Crystal record: Cs2Ni3ZrF12 (R-3m)

This crystal was modelled from Cs2Cu3ZrF12 (R-3m) by replacing Cu by Ni.

How was it computed?
GPAW relaxed the cell in PBE, with GPAW's PBE PAW data sets, plane waves to 600 eV, Gaussian smearing of 0.1 eV. A copy was also relaxed with the machine-learned potential PET-OMat-S.

Computing times, on virtual CPUs of a shared server
Method | k-points | One run
PBE (GPAW) | 5×5×5 | 8.1 min on 8 CPUs
PET-OMat-S | n/a | under 1 s on 1 CPU
One run is the wall time to compute the 18-atom cell from scratch, at fixed geometry with those k-points, plus any analysis of its bands, orbitals and charges, which differs between methods.

The spins were started parallel, and another order may lie lower.

Where are the atoms?
The crystal is trigonal, R-3m (No. 166, hexagonal axes), with a = 7.428 Å, c = 19.237 Å. Its sites are F 18h (0.0734, 0.5367, 0.1079), 18h (0.4030, 0.2015, 0.0198); Ni 9e (0, 1/2, 0); Zr 3b (0, 0, 1/2); Cs 6c (0, 0, 0.1045). Cs has 3 F at 3.06 Å; Zr has 6 F at 2.02 Å; Ni has 6 F at 2.00 to 2.13 Å.

What does the calculation predict?
Property | PBE | PET-OMat-S
Band gap (eV) | 0.79 | n/a
Formation energy (eV/atom) | −2.527 | n/a
Spin moment per atom (μB) | 0.33 | n/a
Volume per atom (Å³) | 17.02 | 17.09
Bulk modulus (GPa) | n/a | 44

In PBE the valence edge is mainly Ni d and F p; the conduction edge is mainly Ni d. In Quantum ESPRESSO, PBE gives a band gap of 0.61 eV. Local-orbital PBE in the program CP2K disagrees on the band gap, giving 1.08 eV.

What is known of its stability?
At 0 K, PET-OMat-S finds no imaginary vibration at the zone centre.